Crystal record: Au2CoGeO4 (Pc)

The starting structure is that of Ag2ZnSiO4 (Pc), with Zn replaced by Co, Ag replaced by Au, and Si replaced by Ge.

VASP relaxed the atoms and the lattice in PBE+U, with PBE PAW potentials (O, Co, Ge_d, Au), a 520 eV cutoff, Gaussian smearing of 0.05 eV, U = 3.32 eV on Co d and 5×4×4 k-points along the computed cell's own vectors. r2SCAN was run once at that geometry, with no U, from the same starting spins. The spins are collinear and spin–orbit coupling is left out, so no moment has an orbital part. An atom's moment is the part within a sphere round it, so the atoms' moments needn't add up to the cell's. In a test, such moments on V to Ni lay typically 0.2 to 0.4 μB from measured ordered moments. In a test, a search of spin orders like the one below ended with antiparallel spins for three in four known antiferromagnets, and with parallel ones for seven in eight ferromagnets.

Computing times, on virtual CPUs of a shared Intel Xeon server
Method | k-points | Work | Runs | Total CPU time
PBE+U (VASP) | 5×4×4 | 1 cell of 16 atoms, relaxed | 6 | 3.5 h
r2SCAN (VASP) | 5×4×4 | 1 cell of 16 atoms, fixed geometry | 1 | 86 min
A total includes any relaxation, mostly from another method's geometry, and further runs for band edges, spin states, other properties or references, whose cells and meshes can differ.

The atoms moved far, or the cell changed much in shape, as it relaxed. So its bonds may not be those of the starting structure. The PBE+U formation energy is against the pure elements, each relaxed by the same method but with no U on Co. It includes the fitted corrections of Wang et al. (2021) that the Materials Project uses: −0.687 eV for each O and −1.638 eV for each Co. In a test on known compounds, such values lay typically 0.05 eV per atom from measured enthalpies, and over 0.18 in one case of ten. It doesn't show whether the crystal is stable against other compounds.

The crystal is monoclinic (Pc). Its 16-atom cell in fractional coordinates:
a, b, c = 5.978, 6.362, 9.028 Å; α, β, γ = 90°, 132.85°, 90°
O 0.6172 0.2681 0.7866
O 0.6172 0.7319 0.2866
O 0.3278 0.8056 0.4577
O 0.3278 0.1944 0.9577
O 0.164 0.5553 0.7034
O 0.0122 0.0976 0.5599
O 0.164 0.4447 0.2034
O 0.0122 0.9024 0.0599
Co 0.0584 0.7917 0.5165
Co 0.0584 0.2083 0.0165
Ge 0.2843 0.7165 0.2516
Ge 0.2843 0.2835 0.7516
Au 0.4071 0.3359 0.4925
Au 0.4071 0.6641 0.9925
Au 0.706 0.1808 0.2608
Au 0.706 0.8192 0.7608

Spin moments in μB, in the same order of atoms:
PBE+U: −0.03 0.03 0.03 −0.03 0.03 0.03 −0.03 −0.03 2.69 −2.69 0.00 0.00 −0.01 0.01 −0.01 0.01
r2SCAN: −0.04 0.04 0.04 −0.04 0.04 0.04 −0.04 −0.04 2.64 −2.64 0.00 0.00 −0.01 0.01 −0.01 0.01

Net spin moment of the 16-atom cell: PBE+U gives 0.00 μB, r2SCAN gives 0.00 μB
Formation energy: PBE+U gives −1.067 eV/atom
Volume: PBE+U gives 15.73 Å³ per atom

In PBE+U the state given has antiparallel spins that cancel, and a gap at the computed k-points. Its spins started with sizes of 4 μB on Co. The crystal was first relaxed from a start with parallel spins, and one other pattern of signs was then tried at that geometry. That lay 1 meV per atom of Co below the first state, so it was relaxed in its turn and is the one given. The first had parallel spins, with a net moment of 6.00 μB for this cell. So small a difference leaves the true order open. The relaxation kept the symmetry of the atoms and their starting spins. Any distortions of under 0.02 Å were then averaged out.